Relaxed structures: ZrB2

In ZrB2, every Zr atom was replaced by Ti or Hf. Each began in the structure of ZrB2, and the atoms and the lattice relaxed within its symmetry.

ZrB2 (P6/mmm), relaxed in PBE+SOC (VASP):
{"group": "P6/mmm", "cell": {"a": 3.171, "c": 3.545}, "sites": [["B", "2d", "1/3", "2/3", 0.5], ["Zr", "1a", 0, 0, 0]]}

ZrB2 (P6/mmm), relaxed in BLYP (SIESTA):
{"group": "P6/mmm", "cell": {"a": 3.199, "c": 3.612}, "sites": [["B", "2d", "1/3", "2/3", 0.5], ["Zr", "1a", 0, 0, 0]]}

TiB2 (P6/mmm), relaxed in PBE+SOC (VASP):
{"group": "P6/mmm", "cell": {"a": 3.033, "c": 3.227}, "sites": [["B", "2d", "1/3", "2/3", 0.5], ["Ti", "1a", 0, 0, 0]]}

TiB2 (P6/mmm), relaxed in BLYP (SIESTA):
{"group": "P6/mmm", "cell": {"a": 3.058, "c": 3.291}, "sites": [["B", "2d", "1/3", "2/3", 0.5], ["Ti", "1a", 0, 0, 0]]}

HfB2 (P6/mmm), relaxed in PBE+SOC (VASP):
{"group": "P6/mmm", "cell": {"a": 3.143, "c": 3.488}, "sites": [["B", "2d", "1/3", "2/3", 0.5], ["Hf", "1a", 0, 0, 0]]}

HfB2 (P6/mmm), relaxed in BLYP (SIESTA):
{"group": "P6/mmm", "cell": {"a": 3.171, "c": 3.555}, "sites": [["B", "2d", "1/3", "2/3", 0.5], ["Hf", "1a", 0, 0, 0]]}

TiB2 (P6/mmm), held on the lattice of ZrB2, relaxed in PBE+SOC (VASP):
{"group": "P6/mmm", "cell": {"a": 3.171, "c": 3.545}, "sites": [["B", "2d", "1/3", "2/3", 0.5], ["Ti", "1a", 0, 0, 0]]}

TiB2 (P6/mmm), held on the lattice of ZrB2, relaxed in r2SCAN (our DFT code):
{"group": "P6/mmm", "cell": {"a": 3.167, "c": 3.553}, "sites": [["B", "2d", "1/3", "2/3", 0.5], ["Ti", "1a", 0, 0, 0]]}

TiB2 (P6/mmm), held on the lattice of ZrB2, relaxed in BLYP (SIESTA):
{"group": "P6/mmm", "cell": {"a": 3.199, "c": 3.612}, "sites": [["B", "2d", "1/3", "2/3", 0.5], ["Ti", "1a", 0, 0, 0]]}
